Crystal record: Sc3Ni6Zn2In (Immm)

Sc3Ni6Zn2In was built from TiNi2In (Fm-3m) by replacing Ti by Sc, then replacing 66.7% of the In by Zn in an ordered pattern.

How was it computed?
r2SCAN: meta-GGA DFT, gave the structure
HSE06: hybrid DFT, relaxed for itself
PBEsol: plane-wave DFT, relaxed for itself

Computing times, on virtual CPUs of a shared AMD EPYC server
Method | k-points | One run
r2SCAN | 10×10×10 | 2.1 min on 2 CPUs
PBEsol | 10×10×10 | 92 s on 2 CPUs
HSE06 | 10×10×10 | 2.4 min on 16 CPUs
HISS | 10×10×10 | 2.7 min on 16 CPUs
PBEsol+DMFT (w2dynamics) | 8×8×8 | not given
One run is the wall time to compute the 12-atom cell from scratch, at fixed geometry with those k-points, plus any analysis of its bands, orbitals and charges, which differs between methods. DMFT's k-points and times are for primitive cells, which can have fewer atoms, and one run covers its bands and all the iterations of its loop.

The properties listed below are for a state with no moment on Ni. HSE06 tends to make a metal's bands too wide and its moments too large, so a GGA is often nearer to measurement. The density of states is a broadened average over interpolated bands, and can be 20% or more from the value at the Fermi level itself. A review of the runs doubts the density of states from r2SCAN and PBEsol, as the average over energy may be far from the value at the Fermi level itself, and can even change the other way.

Where are the atoms?
data_Sc3Ni6Zn2In
_symmetry_space_group_name_H-M 'Immm'
_symmetry_Int_Tables_number 71
_cell_length_a 4.287
_cell_length_b 6.073
_cell_length_c 12.858
_cell_angle_alpha 90
_cell_angle_beta 90
_cell_angle_gamma 90
loop_
_atom_site_label
_atom_site_fract_x
_atom_site_fract_y
_atom_site_fract_z
Sc1 0 0 0
Sc2 0 0 0.3331
Ni1 0 0.243 0.171
Ni2 0.5 0.2334 0
Zn1 0.5 0 0.1679
In1 0 0.5 0

What does the calculation predict?
Formation energy (eV/atom): r2SCAN gives −0.415, HSE06 gives −0.442, PBEsol gives −0.433
Volume per atom (Å³): r2SCAN gives 13.95, HSE06 gives 14.15, PBEsol gives 13.72
Bulk modulus (GPa): PBEsol gives 138
Density of states within 0.4 eV of E_F (states/eV per atom): r2SCAN gives 0.65, HSE06 gives 0.50, PBEsol gives 0.67
Shear modulus (GPa): PBEsol gives 48

It has no band gap in r2SCAN. It has none in HSE06 or HISS either. The machine-learned potential SevenNet-0 disagrees on the shear modulus, giving 12 GPa. Dynamical mean-field theory (PBEsol+DMFT in w2dynamics; U = 8.5 eV and J = 0.93 eV on Ni d) describes the paramagnet at 600 K. Such results depend on U and J. The paramagnet is a Fermi liquid. It has a mass enhancement of 1.2 and no large unscreened d moment.

What is known of its stability?
At 0 K, r2SCAN finds no imaginary vibration at the zone centre, though the machine-learned potential SevenNet-0 finds a vibration that is very soft or unstable. Its r2SCAN energy of mixing from ScNi2In and ScNi2Zn in the Fm-3m structure is +10 meV/atom.